Crystal record: CoCu4In (P6/mmm)

This crystal was built from PtCu4Zn (P6/mmm) by replacing Zn by In, then replacing Pt by Co.

Structure relaxed by r2SCAN in our DFT code. Relaxed separately: the hybrid HSE06 (our DFT code), PBEsol (our DFT code) and the machine-learned potential MACE-MPA-0.

Computing times, on virtual CPUs of a shared AMD EPYC server
Method | k-points | One run
r2SCAN (our DFT code) | 11×11×7 | 58 s on 1 CPU
PBEsol (our DFT code) | 11×11×7 | 36 s on 1 CPU
r2SCAN+SOC (VASP) | 11×11×7 | not given
SCAN (VASP) | 11×11×7 | not given
rMS-RPBEl (VASP) | 11×11×7 | not given
HSE06 (our DFT code) | 9×9×6 | 34 s on 12 CPUs
HISS (our DFT code) | 9×9×6 | 66 s on 12 CPUs
MACE-MPA-0 | n/a | under 1 s on 1 CPU
One run is the wall time to compute the 6-atom cell from scratch, at fixed geometry with those k-points, plus any analysis of its bands, orbitals and charges, which differs between methods.

r2SCAN tends to overstate a metal's moments. HSE06 tends to make a metal's bands too wide and its moments too large, so a GGA is often nearer to measurement. The density of states is a broadened average over interpolated bands, and can be 20% or more from the value at the Fermi level itself. Bulk CoCu4In was computed with parallel spins. At its relaxed geometry under PBEsol, the lower of two antiparallel starts ends within 15 meV per magnetic atom, so the true order is left open. That test may not hold for r2SCAN, which finds much larger moments.

The crystal is hexagonal, P6/mmm (No. 191), with a = 4.133 Å, c = 5.302 Å. Its sites are Cu 4h (1/3, 2/3, 0.227); In 1b (0, 0, 1/2); Co 1a (0, 0, 0).

Property | r2SCAN | HSE06 | PBEsol | MACE-MPA-0
Formation energy (eV/atom) | 0.138 | 0.077 | 0.121 | 0.136
Spin moment per atom (μB) | 0.26 | 0.35 | 0.16 | n/a
Volume per atom (Å³) | 13.07 | 13.85 | 12.73 | 13.53
Bulk modulus (GPa) | n/a | n/a | 145 | 116
Density of states at E_F (states/eV per atom) | 0.52 | 0.36 | 0.66 | n/a
Shear modulus (GPa) | n/a | n/a | 48 | 40
Debye temperature from elasticity (K) | n/a | n/a | 324 | 300
Highest phonon at Γ (cm⁻¹) | 240 | 221 | 250 | 218

It has no band gap in r2SCAN. It has none in HSE06 or HISS either.

At 0 K, r2SCAN finds it unstable, with imaginary vibration at the zone centre (down to 38i cm⁻¹). In r2SCAN it is unstable against its elements.